Relaxed structures: RbNaH2O2

In RbNaH2O2, a fraction x of the Rb atoms was replaced by Cs. Every composition used one cell of 12 atoms with 2 of these sites, and the atoms and the lattice relaxed.

RbNaH2O2 (Pm), relaxed in PBE (VASP):
{"group": "Pm", "cell": {"a": 4.289, "b": 4.126, "c": 6.126, "beta": 107.85}, "sites": [["H", "1a", 0.0767, 0, 0.6288], ["H", "1b", 0.9079, 0.5, 0.3647], ["Na", "1a", 0.4556, 0, 0.1613], ["O", "1a", 0.1973, 0, 0.7914], ["O", "1b", 0.6773, 0.5, 0.2751], ["Rb", "1b", 0.6852, 0.5, 0.7788]]}

RbNaH2O2 (Pm), relaxed in PBE+D4 (our DFT code):
{"group": "Pm", "cell": {"a": 4.25, "b": 4.097, "c": 6.05, "beta": 108.81}, "sites": [["H", "1a", 0.0657, 0, 0.6217], ["H", "1b", 0.9162, 0.5, 0.3736], ["Na", "1a", 0.4532, 0, 0.1635], ["O", "1a", 0.1954, 0, 0.786], ["O", "1b", 0.6851, 0.5, 0.2757], ["Rb", "1b", 0.6844, 0.5, 0.7794]]}

RbNaH2O2 (Pm), relaxed in r2SCAN+D3(BJ) (our DFT code):
{"group": "Pm", "cell": {"a": 4.191, "b": 4.007, "c": 5.908, "beta": 110.17}, "sites": [["H", "1a", 0.0495, 0, 0.6087], ["H", "1b", 0.9293, 0.5, 0.3925], ["Na", "1a", 0.4456, 0, 0.1649], ["O", "1a", 0.1899, 0, 0.776], ["O", "1b", 0.702, 0.5, 0.2773], ["Rb", "1b", 0.6837, 0.5, 0.7806]]}

RbNaH2O2 (Pm), relaxed in LDA (CP2K):
{"group": "Pm", "cell": {"a": 4.139, "b": 3.868, "c": 5.709, "beta": 111.23}, "sites": [["H", "1a", 0.0277, 0, 0.5854], ["H", "1b", 0.9445, 0.5, 0.4196], ["Na", "1a", 0.4321, 0, 0.1684], ["O", "1a", 0.1892, 0, 0.759], ["O", "1b", 0.7209, 0.5, 0.2813], ["Rb", "1b", 0.6856, 0.5, 0.7864]]}

CsRbNa2H4O4 (Cm), relaxed in PBE+D4 (our DFT code):
{"group": "Cm", "cell": {"a": 8.93, "b": 8.329, "c": 5.999, "beta": 108.0}, "sites": [["Cs", "2a", 0.2799, 0.5, 0.7784], ["H", "2a", 0.0044, 0.5, 0.3661], ["H", "2a", 0.4457, 0.5, 0.3581], ["H", "4b", 0.041, 0.1807, 0.6419], ["Na", "4b", 0.0878, 0.2373, 0.1624], ["O", "2a", 0.0462, 0, 0.3272], ["O", "2a", 0.0503, 0.5, 0.239], ["O", "4b", 0.0464, 0.2456, 0.7787], ["Rb", "2a", 0.3229, 0, 0.7652]]}

CsNaH2O2 (Pm), relaxed in PBE (VASP):
{"group": "Pm", "cell": {"a": 4.674, "b": 4.22, "c": 6.4, "beta": 109.76}, "sites": [["Cs", "1b", 0.0886, 0.5, 0.7758], ["H", "1a", 0.5532, 0, 0.6358], ["H", "1b", 0.488, 0.5, 0.3717], ["Na", "1a", 0.673, 0, 0.1519], ["O", "1a", 0.5944, 0, 0.795], ["O", "1b", 0.6026, 0.5, 0.2699]]}

CsNaH2O2 (Pm), relaxed in PBE+D4 (our DFT code):
{"group": "Pm", "cell": {"a": 4.647, "b": 4.191, "c": 6.161, "beta": 108.19}, "sites": [["Cs", "1b", 0.0927, 0.5, 0.7766], ["H", "1a", 0.5588, 0, 0.6225], ["H", "1b", 0.4937, 0.5, 0.3895], ["Na", "1a", 0.6695, 0, 0.1532], ["O", "1a", 0.5923, 0, 0.7857], ["O", "1b", 0.5931, 0.5, 0.2725]]}

CsNaH2O2 (Pm), relaxed in r2SCAN+D3(BJ) (our DFT code):
{"group": "Pm", "cell": {"a": 4.623, "b": 4.117, "c": 5.861, "beta": 106.12}, "sites": [["Cs", "1b", 0.0974, 0.5, 0.7784], ["H", "1a", 0.5592, 0, 0.604], ["H", "1b", 0.5101, 0.5, 0.4169], ["Na", "1a", 0.6643, 0, 0.1521], ["O", "1a", 0.5925, 0, 0.7732], ["O", "1b", 0.5765, 0.5, 0.2754]]}
